Relaxed structures: Sn9Si7

The amount of B in Sn9Si7 was varied, by putting it in place of one Si atom (site 4 of 4) in cells of 32 and 16 atoms. In each cell the atoms and the lattice relaxed.

B substituting for Si (site 4 of 4) in Sn9Si7 (Cmm2), 7.14% B, relaxed in PBEsol (GPAW):
32
Lattice="-5.9939 0.0036 -5.9939 5.9082 0 -5.9082 0.0036 -12.1687 0.0036" pbc="T T T"
Sn -0.094 -0.139 -11.888
Si -1.552 -10.754 -10.414
Sn 1.341 -7.59 -10.308
Sn -3.026 -0.139 -8.956
Sn 2.91 -5.816 -8.903
Sn -0.066 -2.967 -8.928
Sn 0.091 -9.559 -8.772
Sn 2.782 0.001 -8.775
Sn -1.446 -7.59 -7.521
B 1.428 -10.846 -7.434
Sn 4.365 -7.596 -7.386
Si -4.423 -4.315 -7.377
Si 1.529 -4.305 -7.334
Si -1.588 -1.571 -7.342
Si 4.29 -1.577 -7.335
Sn 2.781 -9.534 -6.081
Sn 0.087 0.001 -6.08
Sn -3.002 -9.315 -5.956
Sn -0.04 -5.816 -5.952
Si -3.005 -2.935 -5.959
Sn 5.896 -5.845 -5.896
Si 2.935 -2.956 -5.927
Si -1.613 -4.313 -4.567
Si 1.527 -1.577 -4.572
Si -1.51 -10.838 -4.465
Sn 1.477 -7.596 -4.498
Si 4.338 -4.313 -4.525
Si -4.388 -1.571 -4.542
Sn -0.03 -9.348 -2.984
Sn 2.967 -5.845 -2.967
Sn -0.032 -2.948 -2.986
Si 1.475 -10.793 -1.479

B substituting for Si (site 4 of 4) in Sn9Si7 (Cmm2), 14.3% B, relaxed in PBEsol (GPAW):
16
Lattice="0.0201 -0.0042 5.8802 5.8802 -0.0042 0.0201 -0.0084 12.1571 -0.0084" pbc="T T T"
Sn 5.868 6.329 0.02
Si 2.95 9.255 0.02
Si 4.313 7.847 1.383
Si 1.557 10.628 1.388
Si 4.42 1.357 1.49
Sn 1.443 4.501 1.492
Sn 2.95 6.329 2.938
Sn 5.868 9.236 2.938
Sn 2.832 0.006 3.075
Sn 0.151 2.607 3.081
B 1.476 1.318 4.407
Sn 4.442 4.497 4.393
Si 1.572 7.863 4.502
Si 4.339 10.623 4.507
Sn 2.815 2.63 5.745
Sn 0.144 0.006 5.762
